Relaxed structures: RuCuAl4

Biaxial strain was applied to RuCuAl4 in the (001) plane. Positive strain is tensile. The atoms and the rest of the lattice relaxed, so that the only stress is the imposed one.

RuCuAl4 (P4/nmm), -2% biaxial strain in the (001) plane, relaxed in PBE:
{"group": "P4/nmm", "origin": 2, "cell": {"a": 4.052, "c": 11.944}, "sites": [["Al", "2a", 0.25, 0.75, 0], ["Al", "2b", 0.25, 0.75, 0.5], ["Al", "4f", 0.25, 0.75, 0.2516], ["Cu", "2c", 0.25, 0.25, 0.3789], ["Ru", "2c", 0.25, 0.25, 0.8733]]}

RuCuAl4 (P4/nmm), -1% biaxial strain in the (001) plane, relaxed in PBE:
{"group": "P4/nmm", "origin": 2, "cell": {"a": 4.094, "c": 11.77}, "sites": [["Al", "2a", 0.25, 0.75, 0], ["Al", "2b", 0.25, 0.75, 0.5], ["Al", "4f", 0.25, 0.75, 0.2508], ["Cu", "2c", 0.25, 0.25, 0.3785], ["Ru", "2c", 0.25, 0.25, 0.8744]]}

RuCuAl4 (P4/nmm), +1% biaxial strain in the (001) plane, relaxed in PBE:
{"group": "P4/nmm", "origin": 2, "cell": {"a": 4.176, "c": 11.523}, "sites": [["Al", "2a", 0.25, 0.75, 0], ["Al", "2b", 0.25, 0.75, 0.5], ["Al", "4f", 0.25, 0.75, 0.2498], ["Cu", "2c", 0.25, 0.25, 0.3783], ["Ru", "2c", 0.25, 0.25, 0.8761]]}

RuCuAl4 (P4/nmm), +2% biaxial strain in the (001) plane, relaxed in PBE:
{"group": "P4/nmm", "origin": 2, "cell": {"a": 4.218, "c": 11.424}, "sites": [["Al", "2a", 0.25, 0.75, 0], ["Al", "2b", 0.25, 0.75, 0.5], ["Al", "4f", 0.25, 0.75, 0.2496], ["Cu", "2c", 0.25, 0.25, 0.3783], ["Ru", "2c", 0.25, 0.25, 0.8767]]}

RuCuAl4 (P4/nmm), +2% biaxial strain in the (001) plane, other dimensions held, relaxed in PBE:
{"group": "P4/nmm", "origin": 2, "cell": {"a": 4.218, "c": 11.636}, "sites": [["Al", "2a", 0.25, 0.75, 0], ["Al", "2b", 0.25, 0.75, 0.5], ["Al", "4f", 0.25, 0.75, 0.2488], ["Cu", "2c", 0.25, 0.25, 0.3782], ["Ru", "2c", 0.25, 0.25, 0.8763]]}
